Computed properties of Ca2VNi2 (C2/m)

This crystal was built from Ca2MnIr2 (Immm) by replacing Ir by Ni, then replacing Mn by V.

Method
The geometry is from PBEsol (420 eV cutoff) under symmetry constraints. Values from the hybrid HSE06 and the machine-learned potential PET-OMat-S follow a separate relaxation.

Computing times, on virtual CPUs of a shared AMD EPYC server
Method | k-points | One run
PBEsol | 6×6×5 | 1.8 min on 1 CPU
r2SCAN | 6×6×5 | 72 s on 2 CPUs
HSE06 | 6×6×5 | 2.5 min on 12 CPUs
PET-OMat-S | n/a | under 1 s on 1 CPU
PBEsol+DMFT (w2dynamics) | 10×10×10 | not given
One run is the wall time to compute the 10-atom cell from scratch, at fixed geometry with those k-points, plus any analysis of its bands, orbitals and charges, which differs between methods. DMFT's k-points and times are for primitive cells, which can have fewer atoms, and one run covers its bands and all the iterations of its loop.

To within 0.02 Å, the relaxed crystal has the higher symmetry Immm. In a test of crystals so near a higher symmetry, about one in twenty had stopped over 1 meV per atom short of its minimum. HSE06 tends to make a metal's bands too wide and its moments too large, so a GGA is often nearer to measurement. The density of states is a broadened average over interpolated bands, and can be 20% or more from the value at the Fermi level itself. Bulk Ca2VNi2 was computed with one antiparallel order, which can lower its symmetry. At its relaxed geometry under PBEsol, the parallel order ends within 15 meV per magnetic atom, so the true order is left open.

Structure
The crystal is monoclinic (C2/m). Its 10-atom cell in fractional coordinates:
a, b, c = 5.653, 5.653, 6.538 Å; α, β, γ = 99.33°, 80.67°, 70.67°
Ca 0.2994 0.2994 0
Ca 0.7006 0.7006 0
Ca 0.7994 0.7994 0.5
Ca 0.2006 0.2006 0.5
V 0.75 0.25 0.25
V 0.25 0.75 0.75
Ni 0.1307 0.8693 0.1301
Ni 0.3693 0.6307 0.3699
Ni 0.6307 0.3693 0.6301
Ni 0.8693 0.1307 0.8699

Stability
At 0 K, PBEsol finds it unstable, with imaginary vibration at the zone centre (down to 26i cm⁻¹). In PBEsol it is unstable against its elements.

Properties
Method | Formation energy (eV/atom) | Volume per atom (Å³) | Bulk modulus (GPa) | Density of states within 0.4 eV of E_F (states/eV per atom)
PBEsol | 0.092 | 18.93 | 68 | 0.92
HSE06 | −0.023 | 20.27 | n/a | 0.38
PET-OMat-S | 0.033 | 19.76 | 56 | n/a

It has no band gap in PBEsol, and the states at the Fermi level are mainly V d and Ni d. It has none in HSE06 either. The hybrid HSE12s in a DFT program has no result, as its electronic state failed the program's own checks. Dynamical mean-field theory (PBEsol+DMFT in w2dynamics; U = 8.5 eV and J = 0.93 eV on Ni d; U = 4.9 eV and J = 0.64 eV on V d) describes the paramagnet at 600 K. Such results depend on U and J. The paramagnet is a bad metal, in which d electrons of V scatter too strongly to form quasiparticles, so it has no mass enhancement. It has unscreened d moments of up to 2.8 μB.